Relaxed structures: Ba2Se3

In Ba2Se3, a fraction x of the Se atoms was replaced by S. Every composition used one cell of 5 atoms with 3 of these sites, and the atoms and the lattice relaxed.

Ba2Se2S (P-1), unstable to distortion according to a learned potential, relaxed in r2SCAN (our DFT code):
{"group": "P-1", "cell": {"a": 4.707, "b": 5.458, "c": 6.717, "alpha": 86.75, "beta": 78.93, "gamma": 78.38}, "sites": [["Ba", "2i", 0.346, 0.2707, 0.2383], ["S", "1a", 0, 0, 0], ["Se", "2i", 0.2615, 0.2928, 0.7356]]}

Ba2Se2S (P-1), unstable to distortion according to a learned potential, relaxed in TM (VASP):
{"group": "P-1", "cell": {"a": 4.656, "b": 5.437, "c": 6.671, "alpha": 86.33, "beta": 77.99, "gamma": 78.2}, "sites": [["Ba", "2i", 0.3422, 0.2697, 0.2386], ["S", "1a", 0, 0, 0], ["Se", "2i", 0.2694, 0.2946, 0.7359]]}

Ba2S3 (P-1), unstable to distortion according to a learned potential, relaxed in PBEsol (our DFT code):
{"group": "P-1", "cell": {"a": 4.849, "b": 4.875, "c": 6.359, "alpha": 82.36, "beta": 82.11, "gamma": 75.73}, "sites": [["Ba", "2i", 0.3208, 0.3179, 0.2358], ["S", "1a", 0, 0, 0], ["S", "2i", 0.2738, 0.2749, 0.7337]]}

Ba2S3 (P-1), unstable to distortion according to a learned potential, relaxed in r2SCAN (our DFT code):
{"group": "P-1", "cell": {"a": 4.931, "b": 4.939, "c": 6.471, "alpha": 82.45, "beta": 82.37, "gamma": 75.9}, "sites": [["Ba", "2i", 0.3185, 0.3176, 0.2367], ["S", "1a", 0, 0, 0], ["S", "2i", 0.2734, 0.2737, 0.7333]]}

Ba2S3 (P-1), unstable to distortion according to a learned potential, relaxed in TM (VASP):
{"group": "P-1", "cell": {"a": 4.903, "b": 4.904, "c": 6.41, "alpha": 82.11, "beta": 82.1, "gamma": 75.41}, "sites": [["Ba", "2i", 0.32, 0.3198, 0.2345], ["S", "1a", 0, 0, 0], ["S", "2i", 0.2755, 0.2756, 0.7328]]}
